Relaxed structures: SnPS3

In SnPS3, every S atom was replaced by O, Se or Te. Each began in the structure of SnPS3, and the atoms and the lattice relaxed within its symmetry.

SnPS3 (C2/m), unstable to distortion according to a learned potential, relaxed in rev-vdW-DF2 (VASP):
{"group": "C2/m", "cell": {"a": 6.375, "b": 12.126, "c": 6.867, "beta": 108.73}, "sites": [["P", "4i", 0.0565, 0, 0.1734], ["S", "4i", 0.2315, 0, 0.7485], ["S", "8j", 0.2335, 0.1403, 0.2733], ["Sn", "4g", 0, 0.3344, 0]]}

SnPSe3 (C2/m), held on the lattice of SnPS3, relaxed in rev-vdW-DF2 (VASP):
{"group": "C2/m", "cell": {"a": 6.376, "b": 12.124, "c": 6.868, "beta": 108.74}, "sites": [["P", "4i", 0.053, 0, 0.1745], ["Se", "4i", 0.2461, 0, 0.7281], ["Se", "8j", 0.2454, 0.1514, 0.2941], ["Sn", "4g", 0, 0.3291, 0]]}
